Relaxed structures: NaCuO2

Films of NaCuO2 with (010) faces were cut to different thicknesses. Each has the bulk's composition, and bare surfaces. The in-plane lattice was held at the bulk's, and all atoms relaxed.

NaCuO2 (C2/m), relaxed in PBE:
{"group": "C2/m", "cell": {"a": 6.665, "b": 2.771, "c": 6.121, "beta": 120.28}, "sites": [["Cu", "2a", 0, 0, 0], ["Na", "2c", 0, 0, 0.5], ["O", "4i", 0.0796, 0.5, 0.2298]]}

The (010) surface of NaCuO2 (C2/m), 4.2 Å film, relaxed in PBE:
12
Lattice="6.3833 0.0004 0 -2.6478 5.5191 0 0 0 15.7714" pbc="T T F"
Na 3.192 0 6.426
O 5.378 0.696 6.588
O -1.643 4.824 6.588
Cu 1.868 2.76 6.715
Cu 0 0 7.886
O 2.966 1.855 7.886
Na -1.324 2.76 7.886
O 0.769 3.665 7.886
Cu 1.868 2.76 9.056
O 5.378 0.696 9.183
O -1.643 4.824 9.183
Na 3.192 0 9.345

The (010) surface of NaCuO2 (C2/m), 5.5 Å film, relaxed in PBE:
16
Lattice="6.3833 0.0004 0 -2.6478 5.5191 0 0 0 17.1571" pbc="T T F"
O 5.345 0.633 6.451
O -1.61 4.887 6.451
Cu 1.868 2.76 6.773
Na 3.192 0 6.927
Na -1.324 2.76 7.319
Cu 0 0 7.752
O 2.943 2.041 8.076
O 0.793 3.479 8.076
O 5.308 0.719 9.081
O -1.573 4.8 9.081
Cu 1.868 2.76 9.405
Na 3.192 0 9.838
Na -1.324 2.76 10.23
Cu 0 0 10.384
O 2.906 2.128 10.706
O 0.83 3.392 10.706

The (010) surface of NaCuO2 (C2/m), 6.9 Å film, relaxed in PBE:
20
Lattice="6.3833 0.0004 0 -2.6478 5.5191 0 0 0 18.5428" pbc="T T F"
O 5.859 0.484 6.218
O -2.124 5.035 6.218
Na 3.192 0 6.329
Cu 1.868 2.76 6.874
O 3 1.749 7.788
Na -1.324 2.76 7.804
O 0.736 3.771 7.788
Cu 0 0 7.931
Na 3.192 0 9.271
O 5.486 0.879 9.271
Cu 1.868 2.76 9.271
O -1.751 4.64 9.271
Cu 0 0 10.612
Na -1.324 2.76 10.739
O 3 1.749 10.755
O 0.736 3.771 10.755
Cu 1.868 2.76 11.668
Na 3.192 0 12.214
O 5.859 0.484 12.325
O -2.124 5.035 12.325

The (010) surface of NaCuO2 (C2/m), 8.3 Å film, relaxed in PBE:
24
Lattice="6.3833 0.0004 0 -2.6478 5.5191 0 0 0 19.9285" pbc="T T F"
Na 3.192 0 6.326
O 5.848 0.477 6.354
O -2.112 5.043 6.354
Cu 1.868 2.76 6.717
O 2.974 1.777 7.73
O 0.761 3.742 7.73
Na -1.324 2.76 7.807
Cu 0 0 8.07
Cu 1.868 2.76 9.098
Na 3.192 0 9.263
O 5.471 0.839 9.4
O -1.735 4.68 9.4
O 2.78 1.921 10.529
O 0.955 3.599 10.529
Na -1.324 2.76 10.666
Cu 0 0 10.83
Cu 1.868 2.76 11.859
Na 3.192 0 12.122
O 5.277 0.983 12.199
O -1.541 4.536 12.199
Cu 0 0 13.212
O 2.404 2.283 13.574
Na -1.324 2.76 13.603
O 1.332 3.236 13.574
